Relaxed structures: W3Mo4

One point defect at a time was put into W3Mo4: W vacancy (next to 8 Mo); W vacancy (next to 4 Mo and 4 W). The perfect cell has 35 atoms. Its lattice was held, and the atoms relaxed.

W3Mo4 (I4/mmm), relaxed in r2SCAN+SOC:
{"group": "I4/mmm", "cell": {"a": 3.158, "c": 22.117}, "sites": [["Mo", "4e", 0, 0, 0.1426], ["Mo", "4e", 0, 0, 0.4286], ["W", "2a", 0, 0, 0], ["W", "4e", 0, 0, 0.2859]]}

A neutral W vacancy (next to 8 Mo) in W3Mo4 (I4/mmm), 35-atom cell, relaxed in r2SCAN:
{"group": "I4/m", "cell": {"a": 7.06, "c": 22.116}, "sites": [["Mo", "4e", 0, 0, 0.1417], ["Mo", "4e", 0, 0, 0.4287], ["Mo", "16i", 0.0984, 0.6992, 0.3582], ["Mo", "16i", 0.1005, 0.7018, 0.0709], ["W", "4e", 0, 0, 0.286], ["W", "8h", 0.103, 0.6982, 0.5], ["W", "16i", 0.1002, 0.6997, 0.2143]]}

A neutral W vacancy (next to 8 Mo) in W3Mo4 (I4/mmm), 35-atom cell, relaxed in PBEsol:
{"group": "I4/m", "cell": {"a": 7.018, "c": 21.996}, "sites": [["Mo", "4e", 0, 0, 0.1416], ["Mo", "4e", 0, 0, 0.4288], ["Mo", "16i", 0.0986, 0.6991, 0.3583], ["Mo", "16i", 0.1003, 0.7021, 0.0707], ["W", "4e", 0, 0, 0.2861], ["W", "8h", 0.1027, 0.698, 0.5], ["W", "16i", 0.1002, 0.6999, 0.2142]]}

A neutral W vacancy (next to 8 Mo) in W3Mo4 (I4/mmm), 35-atom cell, relaxed in r2SCAN+SOC:
{"group": "I4/m", "cell": {"a": 7.062, "c": 22.117}, "sites": [["Mo", "4e", 0, 0, 0.1417], ["Mo", "4e", 0, 0, 0.4287], ["Mo", "16i", 0.0984, 0.6992, 0.3582], ["Mo", "16i", 0.1005, 0.7019, 0.0708], ["W", "4e", 0, 0, 0.286], ["W", "8h", 0.1026, 0.6983, 0.5], ["W", "16i", 0.1002, 0.6997, 0.2143]]}

A neutral W vacancy (next to 4 Mo and 4 W) in W3Mo4 (I4/mmm), 35-atom cell, relaxed in r2SCAN:
{"group": "I4", "cell": {"a": 7.06, "c": 22.116}, "sites": [["Mo", "2a", 0, 0, 0.2276], ["Mo", "2a", 0, 0, 0.3716], ["Mo", "2a", 0, 0, 0.6574], ["Mo", "2a", 0, 0, 0.9435], ["Mo", "8c", 0.0983, 0.6992, 0.7278], ["Mo", "8c", 0.0984, 0.6991, 0.4434], ["Mo", "8c", 0.1002, 0.6996, 0.8712], ["Mo", "8c", 0.1003, 0.7022, 0.1568], ["W", "2a", 0, 0, 0.5143], ["W", "2a", 0, 0, 0.7999], ["W", "8c", 0.1002, 0.6996, 0.3002], ["W", "8c", 0.1002, 0.7026, 0.0148], ["W", "8c", 0.1027, 0.6983, 0.5858]]}

A neutral W vacancy (next to 4 Mo and 4 W) in W3Mo4 (I4/mmm), 35-atom cell, relaxed in PBEsol:
{"group": "I4", "cell": {"a": 7.018, "c": 21.996}, "sites": [["Mo", "2a", 0, 0, 0.0573], ["Mo", "2a", 0, 0, 0.3433], ["Mo", "2a", 0, 0, 0.6276], ["Mo", "2a", 0, 0, 0.7717], ["Mo", "8c", 0.0984, 0.6991, 0.1277], ["Mo", "8c", 0.0984, 0.699, 0.8434], ["Mo", "8c", 0.1002, 0.6997, 0.2712], ["Mo", "8c", 0.1002, 0.7026, 0.5568], ["W", "2a", 0, 0, 0.1998], ["W", "2a", 0, 0, 0.9144], ["W", "8c", 0.1001, 0.703, 0.4149], ["W", "8c", 0.1002, 0.6998, 0.7002], ["W", "8c", 0.1024, 0.6981, 0.9859]]}

A neutral W vacancy (next to 4 Mo and 4 W) in W3Mo4 (I4/mmm), 35-atom cell, relaxed in r2SCAN+SOC:
{"group": "I4", "cell": {"a": 7.062, "c": 22.117}, "sites": [["Mo", "2a", 0, 0, 0.2276], ["Mo", "2a", 0, 0, 0.3717], ["Mo", "2a", 0, 0, 0.6574], ["Mo", "2a", 0, 0, 0.9433], ["Mo", "8c", 0.0983, 0.6992, 0.7278], ["Mo", "8c", 0.0984, 0.699, 0.4433], ["Mo", "8c", 0.1002, 0.6996, 0.8712], ["Mo", "8c", 0.1003, 0.7024, 0.1568], ["W", "2a", 0, 0, 0.5143], ["W", "2a", 0, 0, 0.7998], ["W", "8c", 0.1002, 0.6997, 0.3002], ["W", "8c", 0.1002, 0.7029, 0.0149], ["W", "8c", 0.1022, 0.6984, 0.5858]]}
